Crystal record: CoPtRhCuAl8 (Cmmm)

CoPtRhCuAl8 was derived from TiRh2CuAl8 (C222; itself made from Al2Cu by substitution) by replacing Ti by Co, then replacing 50% of the Rh by Pt in an ordered pattern.

We optimised the atoms and lattice with plane-wave PBE in VASP, keeping the symmetry. For comparison we relaxed it with the machine-learned potential PET-OMat-S.

Computing times, on virtual CPUs of a shared server
Method | k-points | One run
PBE (VASP) | 7×7×4 | 3.5 min on 2 CPUs
SCAN (VASP) | 7×7×4 | 8.3 min on 6 CPUs
PET-OMat-S | n/a | under 1 s on 1 CPU
One run is the wall time to compute the 12-atom cell from scratch, at fixed geometry with those k-points, plus any analysis of its bands, orbitals and charges, which differs between methods.

A machine-learned potential finds that this structure, once disturbed, distorts and gains at least 26 meV per atom. The density of states is a broadened average over interpolated bands, and can be 20% or more from the value at the Fermi level itself. The properties listed below are for a state with no moment on Co.

The crystal is orthorhombic (Cmmm). Its primitive cell in extended XYZ format, in Å:
12
Lattice="0 -4.231 2.7792 0 4.231 2.7792 -8.4672 0 0" pbc="T T T"
Al -6.291 0 4.218
Al -4.234 2.115 1.39
Al 0 2.115 1.39
Al -6.291 0 1.34
Al -2.176 0 1.34
Al 0 -2.115 1.39
Al -4.234 -2.115 1.39
Al -2.176 0 4.218
Co -4.234 0 0
Cu 0 0 0
Pt 0 0 2.779
Rh -4.234 0 2.779

Method | Formation energy (eV/atom) | Volume per atom (Å³) | Density of states within 0.4 eV of E_F (states/eV per atom)
PBE | −0.438 | 16.59 | 0.42
PET-OMat-S | −0.438 | 16.55 | n/a

It has no band gap in PBE.

At 0 K, PET-OMat-S finds it unstable, with imaginary vibration at the zone centre (down to 109i cm⁻¹).